Relaxed structures: SnC

In SnC, one Sn atom in 16 (site 2 of 2) was replaced by Ga, In or Sb. All runs used one cell of 32 atoms, in which the atoms and the lattice relaxed.

Ga substituting for Sn (site 2 of 2) in SnC (P63mc), 1 in 16, relaxed in PBEsol (Quantum ESPRESSO):
{"group": "P3m1", "cell": {"a": 7.07, "c": 11.592}, "sites": [["C", "1a", 0, 0, 0.0014], ["C", "1a", 0, 0, 0.5091], ["C", "1b", "1/3", "2/3", 0.7496], ["C", "1c", "2/3", "1/3", 0.2503], ["C", "3d", 0.0002, 0.5001, 0.5009], ["C", "3d", 0.1665, 0.3331, 0.2515], ["C", "3d", 0.3204, 0.1602, 0.7469], ["C", "3d", 0.5004, 0.0008, 0], ["Ga", "1a", 0, 0, 0.6866], ["Sn", "1a", 0, 0, 0.1877], ["Sn", "1b", "1/3", "2/3", 0.9369], ["Sn", "1c", "2/3", "1/3", 0.4381], ["Sn", "3d", 0.0002, 0.5001, 0.1875], ["Sn", "3d", 0.1648, 0.3295, 0.4404], ["Sn", "3d", 0.3312, 0.1656, 0.934], ["Sn", "3d", 0.5011, 0.0022, 0.6882]]}

In substituting for Sn (site 2 of 2) in SnC (P63mc), 1 in 16, relaxed in PBEsol (Quantum ESPRESSO):
{"group": "P3m1", "cell": {"a": 7.107, "c": 11.654}, "sites": [["C", "1a", 0, 0, 0.0008], ["C", "1a", 0, 0, 0.4967], ["C", "1b", "1/3", "2/3", 0.7502], ["C", "1c", "2/3", "1/3", 0.2503], ["C", "3d", 0.0001, 0.5001, 0.0012], ["C", "3d", 0.0004, 0.5002, 0.5008], ["C", "3d", 0.167, 0.3341, 0.2498], ["C", "3d", 0.3377, 0.1689, 0.7515], ["In", "1a", 0, 0, 0.6859], ["Sn", "1a", 0, 0, 0.188], ["Sn", "1b", "1/3", "2/3", 0.9378], ["Sn", "1c", "2/3", "1/3", 0.4381], ["Sn", "3d", 0.0003, 0.5001, 0.1877], ["Sn", "3d", 0.166, 0.332, 0.4376], ["Sn", "3d", 0.3341, 0.167, 0.9367], ["Sn", "3d", 0.5008, 0.0016, 0.6881]]}

Sb substituting for Sn (site 2 of 2) in SnC (P63mc), 1 in 16, relaxed in PBEsol (Quantum ESPRESSO):
{"group": "P3m1", "cell": {"a": 7.126, "c": 11.631}, "sites": [["C", "1a", 0, 0, 0.0001], ["C", "1a", 0, 0, 0.503], ["C", "1b", "1/3", "2/3", 0.7502], ["C", "1c", "2/3", "1/3", 0.2497], ["C", "3d", 0.0003, 0.5002, 0], ["C", "3d", 0.1664, 0.3327, 0.2502], ["C", "3d", 0.332, 0.166, 0.7496], ["C", "3d", 0.5002, 0.0004, 0.4999], ["Sb", "1a", 0, 0, 0.6888], ["Sn", "1a", 0, 0, 0.1878], ["Sn", "1b", "1/3", "2/3", 0.9379], ["Sn", "1c", "2/3", "1/3", 0.437], ["Sn", "3d", 0.0022, 0.5011, 0.6865], ["Sn", "3d", 0.1675, 0.3349, 0.4376], ["Sn", "3d", 0.3332, 0.1666, 0.9394], ["Sn", "3d", 0.5002, 0.0004, 0.1881]]}
